Hexagonal CrFe3 from first principles

CrFe3 was built from CrCo3 (P63/mmc) by replacing Co by Fe.

How was it computed?
VASP relaxed the cell in PBEsol, with PBE PAW potentials (Cr_pv, Fe), a 500 eV cutoff, Gaussian smearing of 0.1 eV. A copy was also relaxed with the machine-learned potential MACE-MPA-0.

Computing times, on virtual CPUs of a shared Intel Xeon server
Method | k-points | One run
PBEsol (VASP) | 8×8×9 | not given
r2SCAN+SOC (VASP) | 8×8×9 | not given
v2-sregTM (VASP) | 8×8×9 | not given
r2SCAN (VASP) | 8×8×9 | not given
MACE-MPA-0 | n/a | under 1 s on 1 CPU
PBEsol+DMFT (w2dynamics) | 14×12×12 | 10 min on 8 CPUs
One run is the wall time to compute the 8-atom cell from scratch, at fixed geometry with those k-points, plus any analysis of its bands, orbitals and charges, which differs between methods. DMFT's k-points and times are for primitive cells, which can have fewer atoms, and one run covers its bands and all the iterations of its loop.

The density of states is a broadened average over interpolated bands, and can be 20% or more from the value at the Fermi level itself. Bulk CrFe3 was computed with parallel spins. At its relaxed geometry under PBEsol, one antiparallel start ends within 15 meV per magnetic atom, so the true order is left open.

What does the calculation predict?
Property | PBEsol | MACE-MPA-0
Formation energy (eV/atom) | −0.012 | 0.098
Spin moment per atom (μB) | 0.22 | n/a
Volume per atom (Å³) | 10.16 | 10.85
Bulk modulus (GPa) | n/a | 95
Density of states at E_F (states/eV per atom) | 1.20 | n/a

It has no band gap in PBEsol, and the states at the Fermi level are mainly Fe d. Dynamical mean-field theory (PBEsol+DMFT in w2dynamics; U = 4.5 eV and J = 0.7 eV on Cr d; U = 6.6 eV and J = 0.82 eV on Fe d) describes the paramagnet at 600 K. Such results depend on U and J. The paramagnet is a Fermi liquid. It has a mass enhancement of 1.5 and no large unscreened d moment.

What is known of its stability?
At 0 K, MACE-MPA-0 finds no imaginary vibration in a supercell of 64 atoms.

Where are the atoms?
data_CrFe3
_symmetry_space_group_name_H-M 'P63/mmc'
_symmetry_Int_Tables_number 194
_cell_length_a 4.897
_cell_length_b 4.897
_cell_length_c 3.914
_cell_angle_alpha 90
_cell_angle_beta 90
_cell_angle_gamma 120
loop_
_atom_site_label
_atom_site_fract_x
_atom_site_fract_y
_atom_site_fract_z
Cr1 0.3333 0.6667 0.25
Fe1 0.3314 0.1657 0.25